Relaxed structures: MgSe

The crystal structure of MgSe was changed from zinc blende to wurtzite, NiAs type or rocksalt. The composition was held, and the atoms and the lattice relaxed within each structure's symmetry.

MgSe (F-43m), relaxed in PBE (SIESTA):
{"group": "F-43m", "cell": {"a": 6.047}, "sites": [["Mg", "4a", 0, 0, 0], ["Se", "4c", 0.25, 0.25, 0.25]]}

MgSe (P63/mmc), relaxed in r2SCAN+D3(BJ) (GPAW):
{"group": "P6_3/mmc", "cell": {"a": 3.821, "c": 6.378}, "sites": [["Mg", "2a", 0, 0, 0], ["Se", "2c", "1/3", "2/3", 0.25]]}

MgSe (P63/mmc), relaxed in PBE (SIESTA):
{"group": "P6_3/mmc", "cell": {"a": 3.907, "c": 6.503}, "sites": [["Mg", "2a", 0, 0, 0], ["Se", "2c", "1/3", "2/3", 0.25]]}
